Relaxed structures: W3MoSe8

Biaxial strain was applied to W3MoSe8 in the (010) plane. Positive strain is tensile. Indices refer to the conventional cell of the ordered crystal (Pmm2). On the hexagonal axes of the simpler crystal in which Mo and W aren't told apart, (010) is of the type {0001}. The atoms and the rest of the lattice relaxed, so that the only stress is the imposed one.

W3MoSe8 (Pmm2), -1.5% biaxial strain in the (010) plane, relaxed in rev-vdW-DF2 (VASP):
{"group": "Pmm2", "cell": {"a": 3.253, "b": 13.167, "c": 5.635}, "sites": [["Mo", "1b", 0, 0.5, 0.6675], ["Se", "2g", 0, 0.1296, 0.6666], ["Se", "2g", 0, 0.3709, 0.3338], ["Se", "2h", 0.5, 0.1296, 0.1666], ["Se", "2h", 0.5, 0.3708, 0.833], ["W", "1a", 0, 0, 0.3333], ["W", "1c", 0.5, 0, 0.8333], ["W", "1d", 0.5, 0.5, 0.1658]]}

W3MoSe8 (Pmm2), +1.5% biaxial strain in the (010) plane, relaxed in rev-vdW-DF2 (VASP):
{"group": "Pmm2", "cell": {"a": 3.352, "b": 12.985, "c": 5.807}, "sites": [["Mo", "1b", 0, 0.5, 0.6677], ["Se", "2g", 0, 0.1285, 0.6666], ["Se", "2g", 0, 0.3719, 0.3334], ["Se", "2h", 0.5, 0.1285, 0.1666], ["Se", "2h", 0.5, 0.3718, 0.8334], ["W", "1a", 0, 0, 0.3333], ["W", "1c", 0.5, 0, 0.8333], ["W", "1d", 0.5, 0.5, 0.1656]]}

W3MoSe8 (Pmm2), +3% biaxial strain in the (010) plane, relaxed in rev-vdW-DF2 (VASP):
{"group": "Pmm2", "cell": {"a": 3.402, "b": 12.9, "c": 5.893}, "sites": [["Mo", "1b", 0, 0.5, 0.6676], ["Se", "2g", 0, 0.128, 0.6668], ["Se", "2g", 0, 0.3724, 0.3329], ["Se", "2h", 0.5, 0.128, 0.1668], ["Se", "2h", 0.5, 0.3722, 0.8335], ["W", "1a", 0, 0, 0.3335], ["W", "1c", 0.5, 0, 0.8335], ["W", "1d", 0.5, 0.5, 0.1653]]}

W3MoSe8 (Pmm2), +3% biaxial strain in the (010) plane, other dimensions held, relaxed in rev-vdW-DF2 (VASP):
{"group": "Pmm2", "cell": {"a": 3.402, "b": 13.074, "c": 5.893}, "sites": [["Mo", "1b", 0, 0.5, 0.6676], ["Se", "2g", 0, 0.1264, 0.6668], ["Se", "2g", 0, 0.374, 0.3329], ["Se", "2h", 0.5, 0.1264, 0.1668], ["Se", "2h", 0.5, 0.3738, 0.8335], ["W", "1a", 0, 0, 0.3335], ["W", "1c", 0.5, 0, 0.8335], ["W", "1d", 0.5, 0.5, 0.1654]]}
